Relaxed structures: PtPdCu2

Films of PtPdCu2 with (110) faces were cut to different thicknesses. Each has the bulk's composition, and bare surfaces. The in-plane lattice was held at the bulk's, and all atoms relaxed.

PtPdCu2 (Fm-3m), relaxed in r2SCAN:
{"group": "Fm-3m", "cell": {"a": 5.972}, "sites": [["Cu", "8c", 0.25, 0.25, 0.25], ["Pd", "4a", 0, 0, 0], ["Pt", "4b", 0, 0, 0.5]]}

PtPdCu2 (Fm-3m), relaxed in r2SCAN+SOC:
{"group": "Fm-3m", "cell": {"a": 5.97}, "sites": [["Cu", "8c", 0.25, 0.25, 0.25], ["Pd", "4a", 0, 0, 0], ["Pt", "4b", 0, 0, 0.5]]}

The (110) surface of PtPdCu2 (Fm-3m), 4.2 Å film, relaxed in r2SCAN:
8
Lattice="4.2225 0 0 0 5.9716 0 0 0 15.0995" pbc="T T F"
Cu 0 1.384 6.439
Cu 0 4.587 6.439
Pd 2.111 2.986 6.469
Pt 2.111 0 6.691
Pt 0 2.986 8.409
Pd 0 0 8.631
Cu 2.111 1.602 8.661
Cu 2.111 4.37 8.661

The (110) surface of PtPdCu2 (Fm-3m), 4.2 Å film, relaxed in PBEsol:
8
Lattice="4.199 0 0 0 5.9383 0 0 0 15.0995" pbc="T T F"
Cu 0 1.382 6.411
Cu 0 4.556 6.411
Pd 2.1 2.969 6.505
Pt 2.1 0 6.709
Pt 0 2.969 8.39
Pd 0 0 8.594
Cu 2.1 1.587 8.688
Cu 2.1 4.351 8.688

The (110) surface of PtPdCu2 (Fm-3m), 4.2 Å film, relaxed in r2SCAN+SOC:
8
Lattice="4.2213 0 0 0 5.9698 0 0 0 15.0995" pbc="T T F"
Cu 0 1.378 6.419
Cu 0 4.592 6.419
Pd 2.111 2.985 6.482
Pt 2.111 0 6.711
Pt 0 2.985 8.389
Pd 0 0 8.618
Cu 2.111 1.607 8.68
Cu 2.111 4.363 8.68

The (110) surface of PtPdCu2 (Fm-3m), 6.3 Å film, relaxed in r2SCAN:
12
Lattice="4.2225 0 0 0 5.9716 0 0 0 17.199" pbc="T T F"
Cu 0 1.461 6.486
Pd 2.111 2.986 6.487
Cu 0 4.511 6.486
Pt 2.111 0 6.564
Pd 0 0 8.6
Cu 2.111 1.531 8.6
Pt 0 2.986 8.6
Cu 2.111 4.441 8.6
Pt 2.111 0 10.635
Cu 0 1.461 10.713
Pd 2.111 2.986 10.712
Cu 0 4.511 10.713

The (110) surface of PtPdCu2 (Fm-3m), 6.3 Å film, relaxed in PBEsol:
12
Lattice="4.199 0 0 0 5.9383 0 0 0 17.199" pbc="T T F"
Cu 0 1.457 6.489
Pd 2.1 2.969 6.512
Cu 0 4.482 6.489
Pt 2.1 0 6.576
Pd 0 0 8.6
Cu 2.1 1.516 8.6
Pt 0 2.969 8.6
Cu 2.1 4.423 8.6
Pt 2.1 0 10.624
Cu 0 1.457 10.71
Pd 2.1 2.969 10.687
Cu 0 4.482 10.71

The (110) surface of PtPdCu2 (Fm-3m), 6.3 Å film, relaxed in r2SCAN+SOC:
12
Lattice="4.2213 0 0 0 5.9698 0 0 0 17.199" pbc="T T F"
Cu 0 1.46 6.483
Pd 2.111 2.985 6.492
Cu 0 4.51 6.483
Pt 2.111 0 6.572
Pd 0 0 8.6
Cu 2.111 1.533 8.6
Pt 0 2.985 8.6
Cu 2.111 4.437 8.6
Pt 2.111 0 10.627
Cu 0 1.46 10.716
Pd 2.111 2.985 10.707
Cu 0 4.51 10.716

The (110) surface of PtPdCu2 (Fm-3m), 8.4 Å film, relaxed in r2SCAN:
16
Lattice="4.2225 0 0 0 5.9716 0 0 0 19.2986" pbc="T T F"
Cu 0 1.446 6.46
Pd 2.111 2.986 6.517
Cu 0 4.526 6.46
Pt 2.111 0 6.568
Pt 0 2.986 8.541
Pd 0 0 8.6
Cu 2.111 1.498 8.621
Cu 2.111 4.474 8.621
Cu 0 1.488 10.678
Pd 2.111 2.986 10.699
Cu 0 4.484 10.678
Pt 2.111 0 10.757
Pt 0 2.986 12.731
Pd 0 0 12.782
Cu 2.111 1.54 12.839
Cu 2.111 4.431 12.839

The (110) surface of PtPdCu2 (Fm-3m), 8.4 Å film, relaxed in PBEsol:
16
Lattice="4.199 0 0 0 5.9383 0 0 0 19.2986" pbc="T T F"
Cu 0 1.443 6.447
Cu 0 4.496 6.447
Pt 2.1 0 6.601
Pd 2.1 2.969 6.564
Pt 0 2.969 8.529
Pd 0 0 8.578
Cu 2.1 1.487 8.654
Cu 2.1 4.451 8.654
Cu 0 1.482 10.645
Cu 0 4.456 10.645
Pd 2.1 2.969 10.721
Pt 2.1 0 10.769
Pd 0 0 12.735
Pt 0 2.969 12.697
Cu 2.1 1.526 12.851
Cu 2.1 4.412 12.851

The (110) surface of PtPdCu2 (Fm-3m), 8.4 Å film, relaxed in r2SCAN+SOC:
16
Lattice="4.2213 0 0 0 5.9698 0 0 0 19.2986" pbc="T T F"
Cu 0 1.443 6.449
Cu 0 4.527 6.449
Pd 2.111 2.985 6.531
Pt 2.111 0 6.582
Pt 0 2.985 8.529
Pd 0 0 8.59
Cu 2.111 1.498 8.634
Cu 2.111 4.472 8.634
Cu 0 1.487 10.664
Pd 2.111 2.985 10.708
Cu 0 4.482 10.664
Pt 2.111 0 10.769
Pt 0 2.985 12.716
Pd 0 0 12.768
Cu 2.111 1.542 12.85
Cu 2.111 4.428 12.85

The (110) surface of PtPdCu2 (Fm-3m), 10.5 Å film, relaxed in r2SCAN:
20
Lattice="4.2225 0 0 0 5.9716 0 0 0 21.3981" pbc="T T F"
Cu 0 1.435 6.466
Pd 2.111 2.986 6.488
Cu 0 4.536 6.466
Pt 2.111 0 6.563
Pt 0 2.986 8.539
Pd 0 0 8.629
Cu 2.111 1.515 8.598
Cu 2.111 4.457 8.598
Pt 2.111 0 10.699
Cu 0 1.523 10.699
Pd 2.111 2.986 10.699
Cu 0 4.448 10.699
Pd 0 0 12.769
Cu 2.111 1.515 12.8
Cu 2.111 4.457 12.8
Pt 0 2.986 12.859
Pt 2.111 0 14.835
Cu 0 1.435 14.932
Pd 2.111 2.986 14.91
Cu 0 4.536 14.932

The (110) surface of PtPdCu2 (Fm-3m), 10.5 Å film, relaxed in PBEsol:
20
Lattice="4.199 0 0 0 5.9383 0 0 0 21.3981" pbc="T T F"
Cu 0 1.432 6.479
Pd 2.1 2.969 6.527
Cu 0 4.507 6.479
Pt 2.1 0 6.59
Pt 0 2.969 8.549
Pd 0 0 8.634
Cu 2.1 1.503 8.615
Cu 2.1 4.435 8.615
Pt 2.1 0 10.699
Cu 0 1.514 10.699
Pd 2.1 2.969 10.699
Cu 0 4.424 10.699
Pd 0 0 12.764
Cu 2.1 1.503 12.783
Pt 0 2.969 12.849
Cu 2.1 4.435 12.783
Pt 2.1 0 14.808
Cu 0 1.432 14.919
Pd 2.1 2.969 14.871
Cu 0 4.507 14.919

The (110) surface of PtPdCu2 (Fm-3m), 10.5 Å film, relaxed in r2SCAN+SOC:
20
Lattice="4.2213 0 0 0 5.9698 0 0 0 21.3981" pbc="T T F"
Cu 0 1.432 6.465
Pd 2.111 2.985 6.495
Cu 0 4.538 6.465
Pt 2.111 0 6.57
Pt 0 2.985 8.535
Pd 0 0 8.631
Cu 2.111 1.515 8.602
Cu 2.111 4.455 8.602
Pt 2.111 0 10.699
Cu 0 1.526 10.699
Pd 2.111 2.985 10.699
Cu 0 4.444 10.699
Pd 0 0 12.767
Cu 2.111 1.515 12.796
Cu 2.111 4.455 12.796
Pt 0 2.985 12.864
Pt 2.111 0 14.828
Cu 0 1.432 14.933
Pd 2.111 2.985 14.903
Cu 0 4.538 14.933
